Crystal record: SnGeSb (P-3m1)

SnGeSb was derived from GaGeSb (P-3m1) by replacing Ga by Sn.

VASP relaxed the cell in r2SCAN, with PBE PAW potentials (Ge_d, Sn_d, Sb), a 500 eV cutoff, Gaussian smearing of 0.1 eV. A copy was also relaxed with PBEsol (GPAW), the machine-learned potential PET-MAD-S 1.6 and vdW-DF2 (VASP).

Computing times, on virtual CPUs of a shared Intel Xeon server
Method | k-points | One run
r2SCAN (VASP) | 10×10×4 | not given
r2SCAN (GPAW) | 10×10×4 | 2.4 min on 8 CPUs
PBEsol (GPAW) | 10×10×4 | 3.5 min on 2 CPUs
vdW-DF2 (VASP) | 10×10×4 | not given
LAK (VASP) | 10×10×4 | not given
HSE06 (VASP) | 10×10×4 | not given
PET-MAD-S 1.6 | n/a | under 1 s on 1 CPU
One run is the wall time to compute the 6-atom cell from scratch, at fixed geometry with those k-points, plus any analysis of its bands, orbitals and charges, which differs between methods. HSE06 (VASP) takes its exact exchange from every second k-point along each axis.

The cell's proportions changed by 24% as it relaxed. vdW-DF2 is the second nonlocal van der Waals functional, made for molecules.

Method | Formation energy (eV/atom) | Volume per atom (Å³) | Bulk modulus (GPa)
r2SCAN | 0.149 | 35.00 | n/a
PBEsol | 0.167 | 33.16 | n/a
PET-MAD-S 1.6 | 0.142 | 34.65 | 19
vdW-DF2 | 0.087 | 38.99 | n/a

It has no band gap in r2SCAN. It has none in HSE06 either.

At 0 K, PET-MAD-S 1.6 finds no imaginary vibration in a supercell of 24 atoms. In r2SCAN it is unstable against its elements.

The crystal is trigonal (P-3m1). Its primitive cell in extended XYZ format, in Å:
6
Lattice="4.2561 0 0 -2.128 3.6858 0 0 0 13.3866" pbc="T T T"
Sn 0 0 2.211
Sn 0 0 11.175
Ge 0 2.457 6.332
Ge 2.128 1.229 7.055
Sb 0 2.457 3.68
Sb 2.128 1.229 9.707

Sn has 3 Sb at 2.86 Å.